Relaxed structures: YPd6Ga4

In YPd6Ga4, one Ga atom in 12 (9-fold site) was replaced by Zn, Cd or Hg. All runs used one cell of 33 atoms, in which the atoms and the lattice relaxed.

YPd6Ga4 (P-6m2), relaxed in r2SCAN:
{"group": "P-6m2", "cell": {"a": 7.285, "c": 3.877}, "sites": [["Ga", "1c", "1/3", "2/3", 0], ["Ga", "3k", 0.3978, 0.1989, 0.5], ["Pd", "3j", 0.5334, 0.0668, 0], ["Pd", "3k", 0.1981, 0.3962, 0.5], ["Y", "1a", 0, 0, 0]]}

YPd6Ga4 (P-6m2), relaxed in PBEsol:
{"group": "P-6m2", "cell": {"a": 7.246, "c": 3.847}, "sites": [["Ga", "1c", "1/3", "2/3", 0], ["Ga", "3k", 0.3967, 0.1983, 0.5], ["Pd", "3j", 0.5334, 0.0669, 0], ["Pd", "3k", 0.1984, 0.3968, 0.5], ["Y", "1a", 0, 0, 0]]}

Zn substituting for Ga (9-fold site) in YPd6Ga4 (P-6m2), 1 in 12, relaxed in r2SCAN:
{"group": "R32", "cell": {"a": 12.603, "c": 11.647}, "sites": [["Ga", "6c", 0, 0, 0.167], ["Ga", "9d", 0, 0.4666, 0], ["Ga", "18f", 0.0002, 0.4675, 0.3331], ["Pd", "9d", 0, 0.8646, 0], ["Pd", "9e", 0, 0.201, 0.5], ["Pd", "18f", 0.0003, 0.8642, 0.3328], ["Pd", "18f", 0.0005, 0.1999, 0.8334], ["Y", "9e", 0, 0.6676, 0.5], ["Zn", "3b", 0, 0, 0.5]]}

Zn substituting for Ga (9-fold site) in YPd6Ga4 (P-6m2), 1 in 12, relaxed in PBEsol:
{"group": "R32", "cell": {"a": 12.537, "c": 11.556}, "sites": [["Ga", "6c", 0, 0, 0.3329], ["Ga", "9e", 0, 0.4672, 0.5], ["Ga", "18f", 0.0002, 0.468, 0.8331], ["Pd", "9d", 0, 0.201, 0], ["Pd", "9e", 0, 0.8649, 0.5], ["Pd", "18f", 0.0002, 0.8645, 0.8329], ["Pd", "18f", 0.0004, 0.1999, 0.3334], ["Y", "9d", 0, 0.6675, 0], ["Zn", "3a", 0, 0, 0]]}

Cd substituting for Ga (9-fold site) in YPd6Ga4 (P-6m2), 1 in 12, relaxed in r2SCAN:
{"group": "R32", "cell": {"a": 12.696, "c": 11.665}, "sites": [["Cd", "3a", 0, 0, 0], ["Ga", "6c", 0, 0, 0.3354], ["Ga", "9e", 0, 0.4655, 0.5], ["Ga", "18f", 0.0002, 0.4679, 0.1655], ["Pd", "9d", 0, 0.2078, 0], ["Pd", "9e", 0, 0.8641, 0.5], ["Pd", "18f", 0.0004, 0.8597, 0.824], ["Pd", "18f", 0.001, 0.2, 0.335], ["Y", "9d", 0, 0.6716, 0]]}

Cd substituting for Ga (9-fold site) in YPd6Ga4 (P-6m2), 1 in 12, relaxed in PBEsol:
{"group": "R32", "cell": {"a": 12.617, "c": 11.588}, "sites": [["Cd", "3a", 0, 0, 0], ["Ga", "6c", 0, 0, 0.3356], ["Ga", "9e", 0, 0.4661, 0.5], ["Ga", "18f", 0, 0.4683, 0.8345], ["Pd", "9d", 0, 0.2075, 0], ["Pd", "9e", 0, 0.8643, 0.5], ["Pd", "18f", 0.0004, 0.8606, 0.8241], ["Pd", "18f", 0.0008, 0.2001, 0.335], ["Y", "9d", 0, 0.6716, 0]]}

Hg substituting for Ga (9-fold site) in YPd6Ga4 (P-6m2), 1 in 12, relaxed in r2SCAN:
{"group": "R32", "cell": {"a": 12.724, "c": 11.662}, "sites": [["Ga", "6c", 0, 0, 0.1646], ["Ga", "9d", 0, 0.4656, 0], ["Ga", "18f", 0.0007, 0.4682, 0.6653], ["Hg", "3b", 0, 0, 0.5], ["Pd", "9d", 0, 0.8644, 0], ["Pd", "9e", 0, 0.2093, 0.5], ["Pd", "18f", 0.0002, 0.8578, 0.3221], ["Pd", "18f", 0.001, 0.2, 0.835], ["Y", "9e", 0, 0.671, 0.5]]}

Hg substituting for Ga (9-fold site) in YPd6Ga4 (P-6m2), 1 in 12, relaxed in PBEsol:
{"group": "R32", "cell": {"a": 12.64, "c": 11.59}, "sites": [["Ga", "6c", 0, 0, 0.3359], ["Ga", "9e", 0, 0.4661, 0.5], ["Ga", "18f", 0.0003, 0.4684, 0.1652], ["Hg", "3a", 0, 0, 0], ["Pd", "9d", 0, 0.2088, 0], ["Pd", "9e", 0, 0.8644, 0.5], ["Pd", "18f", 0.0003, 0.8592, 0.8223], ["Pd", "18f", 0.0007, 0.2001, 0.3352], ["Y", "9d", 0, 0.6714, 0]]}
